CdZnPb2Bi4 (I-4)

CdZnPb2Bi4 was derived from CdZnSn2Sb4 (I-4) by replacing Sn by Pb, then replacing Sb by Bi.

Structure relaxed by r2SCAN in our DFT code. Relaxed separately: the hybrid HSE06 (our DFT code), PBEsol (our DFT code) and the machine-learned potential PET-OMAD-S.

Computing times, on virtual CPUs of a shared AMD EPYC server
Method | k-points | One run
r2SCAN (our DFT code) | 8×8×8 | 2 min on 2 CPUs
PBEsol (our DFT code) | 8×8×8 | 2.4 min on 1 CPU
MS0 (VASP) | 8×8×8 | not given
r2SCAN+SOC (our DFT code) | 8×8×8 | 3.5 min on 4 CPUs
HSE06 (our DFT code) | 7×7×7 | 67 s on 16 CPUs
PET-OMAD-S | n/a | under 1 s on 1 CPU
One run is the wall time to compute the 8-atom cell from scratch, at fixed geometry with those k-points, plus any analysis of its bands, orbitals and charges, which differs between methods.

HSE06 tends to make a metal's bands too wide and its moments too large, so a GGA is often nearer to measurement. The density of states is a broadened average over interpolated bands, and can be 20% or more from the value at the Fermi level itself.

The crystal is tetragonal (I-4). Its primitive cell in extended XYZ format, in Å:
8
Lattice="-3.3443 3.3443 6.7813 3.3443 -3.3443 6.7813 3.3443 3.3443 -6.7813" pbc="T T T"
Zn 3.344 0 3.391
Cd 0 0 0
Pb 0 0 6.781
Pb 0 3.344 3.391
Bi -1.595 1.849 8.535
Bi 1.849 1.595 5.028
Bi 4.939 1.495 1.754
Bi 1.495 1.749 -1.754

At 0 K, r2SCAN finds no imaginary vibration at the zone centre, though PET-OMAD-S finds a vibration that is very soft or unstable. In r2SCAN it is unstable against its elements.

Property | r2SCAN | HSE06 | PBEsol | PET-OMAD-S
Formation energy (eV/atom) | 0.094 | 0.098 | 0.195 | 0.182
Volume per atom (Å³) | 37.92 | 37.92 | 37.14 | 37.09
Bulk modulus (GPa) | n/a | n/a | 36 | 35
Density of states at E_F (states/eV per atom) | 0.18 | 0.11 | 0.22 | n/a
Shear modulus (GPa) | n/a | n/a | 10 | 9
Debye temperature from elasticity (K) | n/a | n/a | 115 | 106
Highest phonon at Γ (cm⁻¹) | 159 | n/a | 162 | 165

It has no band gap in r2SCAN, and the states at the Fermi level are mainly Bi p. It has none in HSE06 either.